Relaxed structures: BiOBr

Biaxial strain was applied to BiOBr in the (001) plane. Positive strain is tensile. The atoms and the rest of the lattice relaxed, so that the only stress is the imposed one.

BiOBr (Pnma), relaxed in r2SCAN:
{"group": "Pnma", "cell": {"a": 7.4, "b": 3.913, "c": 9.299}, "sites": [["Bi", "4c", 0.1742, 0.75, 0.0743], ["Br", "4c", 0.0513, 0.25, 0.3273], ["O", "4c", 0.113, 0.25, 0.9645]]}

BiOBr (Pnma), relaxed in PBEsol:
{"group": "Pnma", "cell": {"a": 7.321, "b": 3.867, "c": 9.09}, "sites": [["Bi", "4c", 0.1752, 0.75, 0.0791], ["Br", "4c", 0.0439, 0.25, 0.329], ["O", "4c", 0.1174, 0.25, 0.9603]]}

BiOBr (Pnma), +0.75% biaxial strain in the (001) plane, relaxed in r2SCAN:
{"group": "Pnma", "cell": {"a": 7.455, "b": 3.942, "c": 9.257}, "sites": [["Bi", "4c", 0.1724, 0.75, 0.0745], ["Br", "4c", 0.0527, 0.25, 0.3277], ["O", "4c", 0.1119, 0.25, 0.9653]]}

BiOBr (Pnma), +0.75% biaxial strain in the (001) plane, relaxed in PBEsol:
{"group": "Pnma", "cell": {"a": 7.375, "b": 3.897, "c": 9.042}, "sites": [["Bi", "4c", 0.1734, 0.75, 0.0793], ["Br", "4c", 0.045, 0.25, 0.3294], ["O", "4c", 0.1163, 0.25, 0.961]]}

BiOBr (Pnma), +1.5% biaxial strain in the (001) plane, relaxed in r2SCAN:
{"group": "Pnma", "cell": {"a": 7.51, "b": 3.972, "c": 9.22}, "sites": [["Bi", "4c", 0.1705, 0.75, 0.0746], ["Br", "4c", 0.0545, 0.25, 0.3281], ["O", "4c", 0.1108, 0.25, 0.9661]]}

BiOBr (Pnma), +1.5% biaxial strain in the (001) plane, relaxed in PBEsol:
{"group": "Pnma", "cell": {"a": 7.43, "b": 3.926, "c": 8.997}, "sites": [["Bi", "4c", 0.1715, 0.75, 0.0795], ["Br", "4c", 0.0463, 0.25, 0.3299], ["O", "4c", 0.1153, 0.25, 0.9618]]}

BiOBr (Pnma), +2.25% biaxial strain in the (001) plane, relaxed in r2SCAN:
{"group": "Pnma", "cell": {"a": 7.566, "b": 4.001, "c": 9.186}, "sites": [["Bi", "4c", 0.1687, 0.75, 0.0746], ["Br", "4c", 0.0565, 0.25, 0.3285], ["O", "4c", 0.1098, 0.25, 0.9669]]}

BiOBr (Pnma), +2.25% biaxial strain in the (001) plane, relaxed in PBEsol:
{"group": "Pnma", "cell": {"a": 7.485, "b": 3.955, "c": 8.957}, "sites": [["Bi", "4c", 0.1696, 0.75, 0.0797], ["Br", "4c", 0.0479, 0.25, 0.3304], ["O", "4c", 0.1142, 0.25, 0.9625]]}

BiOBr (Pnma), +2.25% biaxial strain in the (001) plane, other dimensions held, relaxed in r2SCAN:
{"group": "Pnma", "cell": {"a": 7.566, "b": 4.001, "c": 9.3}, "sites": [["Bi", "4c", 0.1696, 0.75, 0.0728], ["Br", "4c", 0.0596, 0.25, 0.3277], ["O", "4c", 0.109, 0.25, 0.968]]}

BiOBr (Pnma), +2.25% biaxial strain in the (001) plane, other dimensions held, relaxed in PBEsol:
{"group": "Pnma", "cell": {"a": 7.485, "b": 3.955, "c": 9.091}, "sites": [["Bi", "4c", 0.1704, 0.75, 0.078], ["Br", "4c", 0.0509, 0.25, 0.3293], ["O", "4c", 0.1134, 0.25, 0.964]]}
